Relaxed structures: ZnTlGaO4

A uniaxial stress strained ZnTlGaO4 along [11-20]. Positive strain is tensile. Indices refer to the conventional cell of the ordered crystal (R3m). The atoms and the rest of the lattice relaxed, so that the only stress is the imposed one.

ZnTlGaO4 (R3m), -2% uniaxial strain along [11-20], relaxed in PBE:
{"group": "Cm", "cell": {"a": 5.987, "b": 3.36, "c": 9.049, "beta": 103.02}, "sites": [["Ga", "2a", 0.2128, 0, 0.6349], ["O", "2a", 0.1325, 0, 0.4096], ["O", "2a", 0.2101, 0.5, 0.1244], ["O", "2a", 0.2833, 0, 0.8574], ["O", "2a", 0.3804, 0.5, 0.6297], ["Tl", "2a", 0.4973, 0.5, 0.9926], ["Zn", "2a", 0.2836, 0.5, 0.3514]]}

ZnTlGaO4 (R3m), -1% uniaxial strain along [11-20], relaxed in PBE:
{"group": "Cm", "cell": {"a": 5.963, "b": 3.395, "c": 9.017, "beta": 102.88}, "sites": [["Ga", "2a", 0.2122, 0, 0.6348], ["O", "2a", 0.1344, 0, 0.4093], ["O", "2a", 0.209, 0.5, 0.1242], ["O", "2a", 0.2847, 0, 0.8577], ["O", "2a", 0.3784, 0.5, 0.6294], ["Tl", "2a", 0.4975, 0.5, 0.9927], ["Zn", "2a", 0.2838, 0.5, 0.3519]]}

ZnTlGaO4 (R3m), +1% uniaxial strain along [11-20], relaxed in PBE:
{"group": "Cm", "cell": {"a": 5.915, "b": 3.463, "c": 8.951, "beta": 102.56}, "sites": [["Ga", "2a", 0.2109, 0, 0.6347], ["O", "2a", 0.1383, 0, 0.4086], ["O", "2a", 0.2071, 0.5, 0.1237], ["O", "2a", 0.2872, 0, 0.8582], ["O", "2a", 0.3742, 0.5, 0.6287], ["Tl", "2a", 0.4978, 0.5, 0.9931], ["Zn", "2a", 0.2846, 0.5, 0.353]]}

ZnTlGaO4 (R3m), +2% uniaxial strain along [11-20], relaxed in PBE:
{"group": "Cm", "cell": {"a": 5.892, "b": 3.498, "c": 8.917, "beta": 102.38}, "sites": [["Ga", "2a", 0.21, 0, 0.6347], ["O", "2a", 0.1403, 0, 0.4082], ["O", "2a", 0.2063, 0.5, 0.1235], ["O", "2a", 0.2883, 0, 0.8584], ["O", "2a", 0.372, 0.5, 0.6284], ["Tl", "2a", 0.498, 0.5, 0.9932], ["Zn", "2a", 0.2851, 0.5, 0.3536]]}

ZnTlGaO4 (R3m), +2% uniaxial strain along [11-20], other dimensions held, relaxed in PBE:
{"group": "Cm", "cell": {"a": 5.939, "b": 3.498, "c": 8.984, "beta": 102.73}, "sites": [["Ga", "2a", 0.2105, 0, 0.6347], ["O", "2a", 0.1386, 0, 0.4088], ["O", "2a", 0.2074, 0.5, 0.1234], ["O", "2a", 0.2878, 0, 0.8582], ["O", "2a", 0.3732, 0.5, 0.6282], ["Tl", "2a", 0.4983, 0.5, 0.993], ["Zn", "2a", 0.2841, 0.5, 0.3536]]}
